Sc6GeTe2S3 (C2)

This crystal was built from Sc6GeS5 (C2/m) by replacing 40% of the S by Te in an ordered pattern.

How was it computed?
We optimised the atoms and lattice with plane-wave r2SCAN, keeping the symmetry. For comparison we relaxed it with the hybrid HSE06 and PBEsol.

Computing times, on virtual CPUs of a shared AMD EPYC server
Method | k-points | One run
r2SCAN | 6×6×6 | 2.9 min on 1 CPU
PBEsol | 6×6×6 | 1.7 min on 1 CPU
r2SCAN+SOC | 6×6×6 | 3.5 min on 4 CPUs
HSE06 | 6×6×6 | 2.8 min on 8 CPUs
One run is the wall time to compute the 12-atom cell from scratch, at fixed geometry with those k-points, plus any analysis of its bands, orbitals and charges, which differs between methods.

The formation energy's elemental references include the S8 molecule. HSE06 tends to make a metal's bands too wide and its moments too large, so a GGA is often nearer to measurement. The density of states is a broadened average over interpolated bands, and can be 20% or more from the value at the Fermi level itself.

What does the calculation predict?
Property | r2SCAN | HSE06 | PBEsol
Formation energy (eV/atom) | −1.637 | −1.570 | −1.513
Volume per atom (Å³) | 20.92 | 20.68 | 20.08
Bulk modulus (GPa) | 81 | n/a | 85
Density of states within 0.4 eV of E_F (states/eV per atom) | 0.47 | 0.37 | 0.47

It has no band gap in r2SCAN, and the states at the Fermi level are mainly Sc d. It has none in HSE06 either.

What is known of its stability?
At 0 K, PBEsol finds no imaginary vibration at the zone centre. Its r2SCAN energy of mixing from Sc6GeS5 and Sc6GeTe5 in the C2/m structure is +72 meV/atom.

Where are the atoms?
The crystal is monoclinic (C2). Its primitive cell in POSCAR format:
Sc6GeTe2S3
1.0
3.3882 -5.8452 -0.0392
3.3882 5.8452 -0.0392
-2.324 0 6.3647
S Te Sc Ge
3 2 6 1
Direct
0.4961 0.5039 0.5
0.6718 0.3282 0
0.1706 0.8294 0.5
0.3341 0.6659 0
0.8334 0.1666 0.5
0.2674 0.2192 0.7592
0.7808 0.7326 0.2408
0.8987 0.6103 0.7462
0.0836 0.4197 0.2517
0.3897 0.1013 0.2538
0.5803 0.9164 0.7483
0.9935 0.0065 0